Relaxed structures: GeTiO4

One point defect at a time was put into GeTiO4: Ti vacancy; Ge vacancy; Ti-on-Ge antisite. The perfect cell has 24 atoms. Its lattice was held, and the atoms relaxed.

A neutral Ti vacancy in GeTiO4 (F-43m), 24-atom cell, spin-polarized, relaxed in PBEsol (Quantum ESPRESSO):
{"group": "P-43m", "cell": {"a": 8.161}, "sites": [["Ge", "4e", 0.246, 0.246, 0.246], ["O", "4e", 0.1201, 0.1201, 0.1201], ["O", "12i", 0.1265, 0.3722, 0.3722], ["Ti", "3c", 0, 0.5, 0.5]]}

A neutral Ge vacancy in GeTiO4 (F-43m), 24-atom cell, spin-polarized, relaxed in PBEsol (Quantum ESPRESSO):
{"group": "P-43m", "cell": {"a": 8.161}, "sites": [["Ge", "3d", 0, 0, 0.5], ["O", "4e", 0.3813, 0.3813, 0.3813], ["O", "12i", 0.1256, 0.1256, 0.3815], ["Ti", "4e", 0.2531, 0.2531, 0.2531]]}

A neutral Ti-on-Ge antisite in GeTiO4 (F-43m), 24-atom cell, relaxed in PBEsol (Quantum ESPRESSO):
24
Lattice="0 -8.1612 0 0 0 8.1612 -8.1612 0 0" pbc="T T T"
Ge -0.025 -4.081 0.002
O -5.184 -7.094 0.801
O -1.199 -3.105 0.847
O -7.374 -5.133 1.133
O -3.131 -0.884 1.159
Ti -6.184 -6.18 1.987
Ti -2.038 -2.026 2.019
O -5.092 -5.136 2.962
O -0.846 -1.141 3.034
O -7.023 -7.298 3.119
O -3.051 -3.036 3.111
Ti -4.154 -4.078 4.081
Ge -8.153 -0.044 4.088
O -1.12 -7.133 4.872
O -5.296 -3.051 5.031
O -3.172 -5.09 5.206
O -7.294 -0.939 5.316
Ti -1.988 -6.122 6.087
Ti -6.144 -1.994 6.213
O -0.828 -5.056 6.959
O -4.894 -1.014 7.065
O -2.897 -7.148 7.248
O -7.027 -3.031 7.392
Ge -4.031 -8.119 8.15
